Relaxed structures: In4P2AsSb

One point defect at a time was put into In4P2AsSb: As-on-P antisite; As-on-In antisite (next to 2 P and 2 Sb); P-on-In antisite (next to 1 As, 2 P and 1 Sb). The perfect cell has 32 atoms. Its lattice was held, and the atoms relaxed.

In4P2AsSb (Pmm2), relaxed in PBEsol:
{"group": "Pmm2", "cell": {"a": 4.3, "b": 8.624, "c": 6.089}, "sites": [["As", "1d", 0.5, 0.5, 0], ["In", "1a", 0, 0, 0.7151], ["In", "1b", 0, 0.5, 0.7499], ["In", "2h", 0.5, 0.2621, 0.2665], ["P", "2g", 0, 0.2576, 0.5005], ["Sb", "1c", 0.5, 0, 0.0009]]}

A neutral As-on-P antisite in In4P2AsSb (Pmm2), 32-atom cell, relaxed in PBEsol:
32
Lattice="-8.6004 0 -6.0888 8.6004 0 -6.0888 0 -8.6237 -6.0888" pbc="T T T"
P 0 -6.419 -15.224
In -2.153 -6.365 -13.805
In 2.153 -6.365 -13.805
Sb -6.446 -8.615 -12.176
Sb -2.161 -8.62 -12.19
Sb 2.161 -8.62 -12.19
Sb 6.446 -8.615 -12.176
As -2.157 -4.323 -12.169
As 2.157 -4.323 -12.169
In 0 -4.298 -10.658
In -4.301 -4.318 -10.649
In 4.301 -4.318 -10.649
In 0 -8.559 -10.475
In -4.301 -8.622 -10.438
In 4.301 -8.622 -10.438
In 0 -0.008 -10.443
P -4.302 -6.404 -9.136
P 0 -6.375 -9.132
P 4.302 -6.404 -9.136
P -4.279 -2.222 -9.138
P 0 -2.22 -9.136
P 4.279 -2.222 -9.138
In -2.156 -6.364 -7.718
In 2.156 -6.364 -7.718
In -6.393 -2.262 -7.678
In -2.139 -2.261 -7.71
In 2.139 -2.261 -7.71
In 6.393 -2.262 -7.678
As -2.16 -4.319 -6.097
As 2.16 -4.319 -6.097
In 0 -4.365 -4.601
As 0 -2.218 -3.048

A neutral As-on-In antisite (next to 2 P and 2 Sb) in In4P2AsSb (Pmm2), 32-atom cell, relaxed in PBEsol:
{"group": "Fmm2", "cell": {"a": 17.201, "b": 17.247, "c": 12.178}, "sites": [["As", "4a", 0, 0, 0.1516], ["As", "16e", 0.1254, 0.2488, 0.5], ["In", "4a", 0, 0, 0.6381], ["In", "8b", 0.25, 0.25, 0.1266], ["In", "8c", 0, 0.244, 0.6236], ["In", "8d", 0.2491, 0, 0.1426], ["In", "16e", 0.123, 0.131, 0.8692], ["In", "16e", 0.1238, 0.1319, 0.3628], ["P", "8c", 0, 0.1253, 0.7498], ["P", "8c", 0, 0.1356, 0.2435], ["P", "16e", 0.2484, 0.1282, 0.7514], ["Sb", "8d", 0.1182, 0, 0.0067], ["Sb", "8d", 0.1265, 0, 0.4956]]}

A neutral P-on-In antisite (next to 1 As, 2 P and 1 Sb) in In4P2AsSb (Pmm2), 32-atom cell, relaxed in PBEsol:
32
Lattice="-8.6004 0 -6.0888 8.6004 0 -6.0888 0 -8.6237 -6.0888" pbc="T T T"
P 0.01 -6.433 -15.245
In -2.15 -6.364 -13.809
In 2.15 -6.327 -13.816
As 2.15 -4.145 -12.294
Sb -2.121 -8.622 -12.169
Sb 6.422 -8.622 -12.169
As -2.176 -4.308 -12.173
Sb 2.15 -8.589 -12.145
In 0.001 -4.268 -10.691
In 4.299 -4.268 -10.691
In -4.302 -4.289 -10.599
In 0.014 -0.037 -10.49
P -4.31 -6.433 -9.156
P 0.005 -6.378 -9.16
P 4.295 -6.378 -9.16
P 0.048 -2.22 -9.137
P 4.252 -2.22 -9.137
P -4.284 -2.224 -9.015
P -6.45 -2.28 -7.786
In -2.151 -6.364 -7.721
In 2.15 -6.392 -7.733
In -2.083 -2.253 -7.708
In 2.15 -2.26 -7.668
In 6.383 -2.253 -7.708
Sb -6.45 -0.166 -6.217
As -2.124 -4.308 -6.084
As 2.15 -4.346 -6.056
In 0.002 -4.289 -4.51
In -4.314 -0.037 -4.402
In 0.003 -0.026 -4.298
In 4.297 -0.026 -4.298
P -0.016 -2.224 -2.927
